Relaxed structures: Al7P3As2Sb2

Biaxial strain was applied to Al7P3As2Sb2 in the (0001) plane. Positive strain is tensile. Indices refer to the conventional cell of the ordered crystal (R3m). The atoms and the rest of the lattice relaxed, so that the only stress is the imposed one.

Al7P3As2Sb2 (R3m), relaxed in WC (SIESTA):
{"group": "R3m", "cell": {"a": 4.066, "c": 69.95}, "sites": [["Al", "3a", 0, 0, 0.0014], ["Al", "3a", 0, 0, 0.1459], ["Al", "3a", 0, 0, 0.2813], ["Al", "3a", 0, 0, 0.4258], ["Al", "3a", 0, 0, 0.5705], ["Al", "3a", 0, 0, 0.7151], ["Al", "3a", 0, 0, 0.8596], ["As", "3a", 0, 0, 0.6796], ["As", "3a", 0, 0, 0.8242], ["P", "3a", 0, 0, 0.2473], ["P", "3a", 0, 0, 0.3918], ["P", "3a", 0, 0, 0.5364], ["Sb", "3a", 0, 0, 0.1079], ["Sb", "3a", 0, 0, 0.9634]]}

Al7P3As2Sb2 (R3m), -1.5% biaxial strain in the (0001) plane, relaxed in r2SCAN (VASP):
{"group": "R3m", "cell": {"a": 3.988, "c": 70.233}, "sites": [["Al", "3a", 0, 0, 0.0013], ["Al", "3a", 0, 0, 0.1458], ["Al", "3a", 0, 0, 0.2811], ["Al", "3a", 0, 0, 0.4256], ["Al", "3a", 0, 0, 0.5703], ["Al", "3a", 0, 0, 0.7148], ["Al", "3a", 0, 0, 0.8593], ["As", "3a", 0, 0, 0.6798], ["As", "3a", 0, 0, 0.8243], ["P", "3a", 0, 0, 0.2474], ["P", "3a", 0, 0, 0.3919], ["P", "3a", 0, 0, 0.5365], ["Sb", "3a", 0, 0, 0.1081], ["Sb", "3a", 0, 0, 0.9636]]}

Al7P3As2Sb2 (R3m), -1.5% biaxial strain in the (0001) plane, relaxed in PBEsol (VASP):
{"group": "R3m", "cell": {"a": 3.985, "c": 70.237}, "sites": [["Al", "3a", 0, 0, 0.1406], ["Al", "3a", 0, 0, 0.2851], ["Al", "3a", 0, 0, 0.4297], ["Al", "3a", 0, 0, 0.5745], ["Al", "3a", 0, 0, 0.719], ["Al", "3a", 0, 0, 0.8542], ["Al", "3a", 0, 0, 0.9987], ["As", "3a", 0, 0, 0.1756], ["As", "3a", 0, 0, 0.3202], ["P", "3a", 0, 0, 0.4635], ["P", "3a", 0, 0, 0.6081], ["P", "3a", 0, 0, 0.7527], ["Sb", "3a", 0, 0, 0.0364], ["Sb", "3a", 0, 0, 0.8918]]}

Al7P3As2Sb2 (R3m), -1.5% biaxial strain in the (0001) plane, relaxed in WC (SIESTA):
{"group": "R3m", "cell": {"a": 4.004, "c": 70.52}, "sites": [["Al", "3a", 0, 0, 0.0012], ["Al", "3a", 0, 0, 0.1458], ["Al", "3a", 0, 0, 0.2811], ["Al", "3a", 0, 0, 0.4256], ["Al", "3a", 0, 0, 0.5704], ["Al", "3a", 0, 0, 0.7149], ["Al", "3a", 0, 0, 0.8594], ["As", "3a", 0, 0, 0.6798], ["As", "3a", 0, 0, 0.8243], ["P", "3a", 0, 0, 0.2474], ["P", "3a", 0, 0, 0.3919], ["P", "3a", 0, 0, 0.5365], ["Sb", "3a", 0, 0, 0.1081], ["Sb", "3a", 0, 0, 0.9636]]}

Al7P3As2Sb2 (R3m), -3% biaxial strain in the (0001) plane, relaxed in r2SCAN (VASP):
{"group": "R3m", "cell": {"a": 3.927, "c": 70.776}, "sites": [["Al", "3a", 0, 0, 0.1408], ["Al", "3a", 0, 0, 0.2853], ["Al", "3a", 0, 0, 0.4299], ["Al", "3a", 0, 0, 0.5746], ["Al", "3a", 0, 0, 0.7191], ["Al", "3a", 0, 0, 0.8543], ["Al", "3a", 0, 0, 0.9988], ["As", "3a", 0, 0, 0.1755], ["As", "3a", 0, 0, 0.32], ["P", "3a", 0, 0, 0.4634], ["P", "3a", 0, 0, 0.608], ["P", "3a", 0, 0, 0.7525], ["Sb", "3a", 0, 0, 0.0362], ["Sb", "3a", 0, 0, 0.8917]]}

Al7P3As2Sb2 (R3m), -3% biaxial strain in the (0001) plane, relaxed in PBEsol (VASP):
{"group": "R3m", "cell": {"a": 3.924, "c": 70.951}, "sites": [["Al", "3a", 0, 0, 0.1406], ["Al", "3a", 0, 0, 0.2853], ["Al", "3a", 0, 0, 0.43], ["Al", "3a", 0, 0, 0.5748], ["Al", "3a", 0, 0, 0.7195], ["Al", "3a", 0, 0, 0.8541], ["Al", "3a", 0, 0, 0.9988], ["As", "3a", 0, 0, 0.1753], ["As", "3a", 0, 0, 0.3199], ["P", "3a", 0, 0, 0.4634], ["P", "3a", 0, 0, 0.6081], ["P", "3a", 0, 0, 0.7527], ["Sb", "3a", 0, 0, 0.0361], ["Sb", "3a", 0, 0, 0.8914]]}

Al7P3As2Sb2 (R3m), -3% biaxial strain in the (0001) plane, relaxed in WC (SIESTA):
{"group": "R3m", "cell": {"a": 3.943, "c": 71.157}, "sites": [["Al", "3a", 0, 0, 0.1407], ["Al", "3a", 0, 0, 0.2853], ["Al", "3a", 0, 0, 0.4299], ["Al", "3a", 0, 0, 0.5746], ["Al", "3a", 0, 0, 0.7193], ["Al", "3a", 0, 0, 0.8543], ["Al", "3a", 0, 0, 0.9989], ["As", "3a", 0, 0, 0.1754], ["As", "3a", 0, 0, 0.32], ["P", "3a", 0, 0, 0.4634], ["P", "3a", 0, 0, 0.608], ["P", "3a", 0, 0, 0.7525], ["Sb", "3a", 0, 0, 0.0362], ["Sb", "3a", 0, 0, 0.8916]]}

Al7P3As2Sb2 (R3m), -4.5% biaxial strain in the (0001) plane, relaxed in r2SCAN (VASP):
{"group": "R3m", "cell": {"a": 3.867, "c": 71.425}, "sites": [["Al", "3a", 0, 0, 0.1409], ["Al", "3a", 0, 0, 0.2855], ["Al", "3a", 0, 0, 0.4301], ["Al", "3a", 0, 0, 0.5749], ["Al", "3a", 0, 0, 0.7195], ["Al", "3a", 0, 0, 0.8543], ["Al", "3a", 0, 0, 0.9989], ["As", "3a", 0, 0, 0.1753], ["As", "3a", 0, 0, 0.3198], ["P", "3a", 0, 0, 0.4633], ["P", "3a", 0, 0, 0.6079], ["P", "3a", 0, 0, 0.7524], ["Sb", "3a", 0, 0, 0.0359], ["Sb", "3a", 0, 0, 0.8914]]}

Al7P3As2Sb2 (R3m), -4.5% biaxial strain in the (0001) plane, relaxed in PBEsol (VASP):
{"group": "R3m", "cell": {"a": 3.863, "c": 71.631}, "sites": [["Al", "3a", 0, 0, 0.1408], ["Al", "3a", 0, 0, 0.2855], ["Al", "3a", 0, 0, 0.4302], ["Al", "3a", 0, 0, 0.5751], ["Al", "3a", 0, 0, 0.7197], ["Al", "3a", 0, 0, 0.8543], ["Al", "3a", 0, 0, 0.999], ["As", "3a", 0, 0, 0.1751], ["As", "3a", 0, 0, 0.3197], ["P", "3a", 0, 0, 0.4632], ["P", "3a", 0, 0, 0.6079], ["P", "3a", 0, 0, 0.7525], ["Sb", "3a", 0, 0, 0.0358], ["Sb", "3a", 0, 0, 0.8912]]}

Al7P3As2Sb2 (R3m), -4.5% biaxial strain in the (0001) plane, relaxed in WC (SIESTA):
{"group": "R3m", "cell": {"a": 3.882, "c": 71.886}, "sites": [["Al", "3a", 0, 0, 0.001], ["Al", "3a", 0, 0, 0.1457], ["Al", "3a", 0, 0, 0.2803], ["Al", "3a", 0, 0, 0.425], ["Al", "3a", 0, 0, 0.5699], ["Al", "3a", 0, 0, 0.7145], ["Al", "3a", 0, 0, 0.8592], ["As", "3a", 0, 0, 0.6802], ["As", "3a", 0, 0, 0.8249], ["P", "3a", 0, 0, 0.2475], ["P", "3a", 0, 0, 0.3921], ["P", "3a", 0, 0, 0.5368], ["Sb", "3a", 0, 0, 0.1087], ["Sb", "3a", 0, 0, 0.9641]]}

Al7P3As2Sb2 (R3m), -4.5% biaxial strain in the (0001) plane, other dimensions held, relaxed in r2SCAN (VASP):
{"group": "R3m", "cell": {"a": 3.867, "c": 69.73}, "sites": [["Al", "3a", 0, 0, 0.1408], ["Al", "3a", 0, 0, 0.2853], ["Al", "3a", 0, 0, 0.4299], ["Al", "3a", 0, 0, 0.5747], ["Al", "3a", 0, 0, 0.7192], ["Al", "3a", 0, 0, 0.8543], ["Al", "3a", 0, 0, 0.9988], ["As", "3a", 0, 0, 0.1754], ["As", "3a", 0, 0, 0.32], ["P", "3a", 0, 0, 0.4634], ["P", "3a", 0, 0, 0.608], ["P", "3a", 0, 0, 0.7526], ["Sb", "3a", 0, 0, 0.036], ["Sb", "3a", 0, 0, 0.8915]]}

Al7P3As2Sb2 (R3m), -4.5% biaxial strain in the (0001) plane, other dimensions held, relaxed in PBEsol (VASP):
{"group": "R3m", "cell": {"a": 3.863, "c": 69.656}, "sites": [["Al", "3a", 0, 0, 0.1405], ["Al", "3a", 0, 0, 0.2853], ["Al", "3a", 0, 0, 0.43], ["Al", "3a", 0, 0, 0.575], ["Al", "3a", 0, 0, 0.7197], ["Al", "3a", 0, 0, 0.854], ["Al", "3a", 0, 0, 0.9987], ["As", "3a", 0, 0, 0.1752], ["As", "3a", 0, 0, 0.3199], ["P", "3a", 0, 0, 0.4635], ["P", "3a", 0, 0, 0.6082], ["P", "3a", 0, 0, 0.7529], ["Sb", "3a", 0, 0, 0.0359], ["Sb", "3a", 0, 0, 0.8912]]}

Al7P3As2Sb2 (R3m), -4.5% biaxial strain in the (0001) plane, other dimensions held, relaxed in WC (SIESTA):
{"group": "R3m", "cell": {"a": 3.882, "c": 69.952}, "sites": [["Al", "3a", 0, 0, 0.0012], ["Al", "3a", 0, 0, 0.146], ["Al", "3a", 0, 0, 0.2804], ["Al", "3a", 0, 0, 0.4251], ["Al", "3a", 0, 0, 0.57], ["Al", "3a", 0, 0, 0.7147], ["Al", "3a", 0, 0, 0.8595], ["As", "3a", 0, 0, 0.6801], ["As", "3a", 0, 0, 0.8248], ["P", "3a", 0, 0, 0.2472], ["P", "3a", 0, 0, 0.3918], ["P", "3a", 0, 0, 0.5365], ["Sb", "3a", 0, 0, 0.1087], ["Sb", "3a", 0, 0, 0.964]]}
